Trigonal NaAg2ScCl6 from first principles

This crystal was derived from Na3ScCl6 (R-3) by replacing 66.7% of the Na by Ag in an ordered pattern.

Method
Structure relaxed by r2SCAN in our DFT code. Also run on that structure: the hybrid HSE06 (VASP).

Computing times, on virtual CPUs of a shared AMD EPYC server
Method | k-points | One run
r2SCAN (our DFT code) | 4×4×4 | 32 s on 1 CPU
r2SCAN+D3(BJ)-ATM (our DFT code) | 4×4×4 | 18 s on 1 CPU
M06-2X (VASP) | 2×2×2 | not given
HSE06 (VASP) | 2×2×2 | not given
HSE06+BSE (VASP) | 4×4×4 | not given
One run is the wall time to compute the 10-atom cell from scratch, at fixed geometry with those k-points, plus any analysis of its bands, orbitals and charges, which differs between methods. The time of a method with +BSE in its name includes its semilocal bands and screening, but not the run whose gap it borrows.

Structure
The crystal is trigonal (R-3). Its primitive cell in JSON:
{"lattice_angstrom": [[3.4214, 1.9753, 5.9058], [-3.4214, 1.9753, 5.9058], [0.0, -3.9507, 5.9058]], "species": ["Na", "Ag", "Ag", "Cl", "Cl", "Cl", "Cl", "Cl", "Cl", "Sc"], "fractional": [[0.0, 0.0, 0.0], [0.7068, 0.7068, 0.7068], [0.2932, 0.2932, 0.2932], [0.7236, 0.13, 0.4008], [0.2764, 0.87, 0.5992], [0.13, 0.4008, 0.7236], [0.87, 0.5992, 0.2764], [0.4008, 0.7236, 0.13], [0.5992, 0.2764, 0.87], [0.5, 0.5, 0.5]]}

Properties
Property | Method and value
Band gap (eV) | r2SCAN gives 3.31, HSE06 gives 4.59
Formation energy (eV/atom) | r2SCAN gives −1.652
Volume per atom (Å³) | r2SCAN gives 23.95
Mean static permittivity | r2SCAN gives 9.9

In r2SCAN the gap is indirect; the valence edge is mainly Cl p and Ag d; the conduction edge is mainly Sc d. M06-2X typically makes a semiconductor's gap 2.3 eV too wide. The hybrid M06-2X in the program VASP disagrees on the band gap, giving 7.67 eV. Local-orbital LDA in the program CP2K disagrees on the volume per atom, giving 22.12 Å³. BEEF-vdW in the program VASP has no result, as it relaxes the crystal to another structure. Excitons were added by the Bethe-Salpeter equation (HSE06+BSE, in VASP), on PBEsol bands moved rigidly to the gap of HSE06. In tests, such excitons' binding energies lay up to 35% above those of published calculations. The ions are held still. In a polar crystal their screening weakens the real binding, at times severalfold if it is well under 1 eV. The equation's k-mesh and limited bands can put its refractive index 5% off, or 10% near the absorption edge. HSE06's gap is often 1 to 3 eV too narrow in a wide-gap crystal, and about 1 eV in a thin film, which puts the excitons too low by as much, and an index up to 15% too high. In HSE06+BSE, the lowest direct exciton's binding energy is 0.99 eV, the lowest bright exciton's energy is 3.77 eV and the mean refractive index at 589 nm is 2.05. The binding energy counts from the smallest direct gap, and that exciton is dark or weak.

Stability
At 0 K, r2SCAN finds no imaginary vibration at the zone centre. Its r2SCAN energy of mixing from Na3ScCl6 and Ag3ScCl6 in the R-3 structure is −3 meV/atom.